ScTiMn2 (P4/mmm)

This crystal was derived from ScTiCo2 (P4/mmm) by replacing Co by Ni, then replacing Ni by Mn.

Structure relaxed by PBEsol in the program VASP. Relaxed separately: the machine-learned potential PET-OMat-S.

Computing times, on virtual CPUs of a shared AMD EPYC server
Method | k-points | One run
PBEsol (VASP) | 13×13×6 | 3.4 min on 1 CPU
r2SCAN+SOC (VASP) | 13×13×6 | 14 min on 12 CPUs
r2SCAN-L (VASP) | 13×13×6 | 23 min on 2 CPUs
r2SCAN (VASP) | 13×13×6 | 4.3 min on 8 CPUs
PET-OMat-S | n/a | under 1 s on 1 CPU
One run is the wall time to compute the 4-atom cell from scratch, at fixed geometry with those k-points, plus any analysis of its bands, orbitals and charges, which differs between methods.

The formation energy's elemental references include antiferromagnetic fcc Mn. The Fermi velocity is from interpolated bands, which at times puts it 10 to 20% too low. The density of states is a broadened average over interpolated bands, and can be 20% or more from the value at the Fermi level itself. Bulk ScTiMn2 was computed with parallel spins. At its relaxed geometry under PBEsol, the lower of two antiparallel starts ends within 15 meV per magnetic atom, so the true order is left open.

The crystal is tetragonal (P4/mmm). Its primitive cell in extended XYZ format, in Å:
4
Lattice="3.0379 0 0 0 3.0379 0 0 0 6.2052" pbc="T T T"
Sc 0 0 0
Ti 0 0 3.103
Mn 1.519 1.519 1.747
Mn 1.519 1.519 4.458

At 0 K, PET-OMat-S finds no imaginary vibration in a supercell of 16 atoms.

Property | Method and value
Formation energy (eV/atom) | PBEsol gives −0.066, PET-OMat-S gives −0.108
Spin moment per atom (μB) | PBEsol gives 0.64
Volume per atom (Å³) | PBEsol gives 14.32, PET-OMat-S gives 15.22
Bulk modulus (GPa) | PET-OMat-S gives 103
Density of states at E_F (states/eV per atom) | PBEsol gives 1.09
Mean Fermi velocity (10⁵ m/s) | PBEsol gives 2.9

It has no band gap in PBEsol, and the states at the Fermi level are mainly Mn d.